Relaxed structures: CrAl

In CrAl, one Cr atom in 16 was replaced by Mn or Fe. All runs used one cell of 32 atoms, in which the atoms and the lattice relaxed.

Mn substituting for Cr in CrAl (Fd-3m), 1 in 16, spin-polarized, relaxed in r2SCAN (VASP):
{"group": "F-43m", "cell": {"a": 12.108}, "sites": [["Al", "4a", 0, 0, 0], ["Al", "4b", 0, 0, 0.5], ["Al", "16e", 0.1249, 0.1249, 0.1249], ["Al", "16e", 0.1253, 0.1253, 0.6253], ["Al", "24g", 0.0014, 0.25, 0.25], ["Cr", "4c", 0.25, 0.25, 0.25], ["Cr", "16e", 0.1247, 0.1247, 0.3753], ["Cr", "16e", 0.1258, 0.1258, 0.8742], ["Cr", "24f", 0, 0, 0.25], ["Mn", "4d", 0.25, 0.25, 0.75]]}

Mn substituting for Cr in CrAl (Fd-3m), 1 in 16, spin-polarized, relaxed in PBEsol (VASP):
{"group": "F-43m", "cell": {"a": 11.705}, "sites": [["Al", "4a", 0, 0, 0], ["Al", "4b", 0, 0, 0.5], ["Al", "16e", 0.125, 0.125, 0.125], ["Al", "16e", 0.1257, 0.1257, 0.6257], ["Al", "24g", 0.001, 0.25, 0.25], ["Cr", "4c", 0.25, 0.25, 0.25], ["Cr", "16e", 0.1249, 0.1249, 0.3751], ["Cr", "16e", 0.1255, 0.1255, 0.8745], ["Cr", "24f", 0, 0, 0.2496], ["Mn", "4d", 0.25, 0.25, 0.75]]}

Mn substituting for Cr in CrAl (Fd-3m), 1 in 16, spin-polarized, relaxed in mBEEF (VASP):
{"group": "F-43m", "cell": {"a": 12.108}, "sites": [["Al", "4a", 0, 0, 0], ["Al", "4b", 0, 0, 0.5], ["Al", "16e", 0.1249, 0.1249, 0.1249], ["Al", "16e", 0.1253, 0.1253, 0.6253], ["Al", "24g", 0.0015, 0.25, 0.25], ["Cr", "4c", 0.25, 0.25, 0.25], ["Cr", "16e", 0.1247, 0.1247, 0.3753], ["Cr", "16e", 0.126, 0.126, 0.874], ["Cr", "24f", 0, 0, 0.2501], ["Mn", "4d", 0.25, 0.25, 0.75]]}

Fe substituting for Cr in CrAl (Fd-3m), 1 in 16, spin-polarized, relaxed in r2SCAN (VASP):
{"group": "F-43m", "cell": {"a": 12.115}, "sites": [["Al", "4a", 0, 0, 0], ["Al", "4b", 0, 0, 0.5], ["Al", "16e", 0.1248, 0.1248, 0.1248], ["Al", "16e", 0.1265, 0.1265, 0.6265], ["Al", "24g", 0.0021, 0.25, 0.25], ["Cr", "4c", 0.25, 0.25, 0.25], ["Cr", "16e", 0.125, 0.125, 0.375], ["Cr", "16e", 0.1258, 0.1258, 0.8742], ["Cr", "24f", 0, 0, 0.2503], ["Fe", "4d", 0.25, 0.25, 0.75]]}

Fe substituting for Cr in CrAl (Fd-3m), 1 in 16, spin-polarized, relaxed in PBEsol (VASP) (doubtful):
{"group": "F-43m", "cell": {"a": 11.714}, "sites": [["Al", "4a", 0, 0, 0], ["Al", "4b", 0, 0, 0.5], ["Al", "16e", 0.1248, 0.1248, 0.1248], ["Al", "16e", 0.1268, 0.1268, 0.6268], ["Al", "24g", 0.0016, 0.25, 0.25], ["Cr", "4c", 0.25, 0.25, 0.25], ["Cr", "16e", 0.1246, 0.1246, 0.3754], ["Cr", "16e", 0.1259, 0.1259, 0.8741], ["Cr", "24f", 0, 0, 0.2504], ["Fe", "4d", 0.25, 0.25, 0.75]]}

Fe substituting for Cr in CrAl (Fd-3m), 1 in 16, spin-polarized, relaxed in mBEEF (VASP):
{"group": "F-43m", "cell": {"a": 12.123}, "sites": [["Al", "4a", 0, 0, 0], ["Al", "4b", 0, 0, 0.5], ["Al", "16e", 0.1249, 0.1249, 0.1249], ["Al", "16e", 0.127, 0.127, 0.627], ["Al", "24g", 0.0024, 0.25, 0.25], ["Cr", "4c", 0.25, 0.25, 0.25], ["Cr", "16e", 0.1248, 0.1248, 0.3752], ["Cr", "16e", 0.1262, 0.1262, 0.8738], ["Cr", "24f", 0, 0, 0.2502], ["Fe", "4d", 0.25, 0.25, 0.75]]}
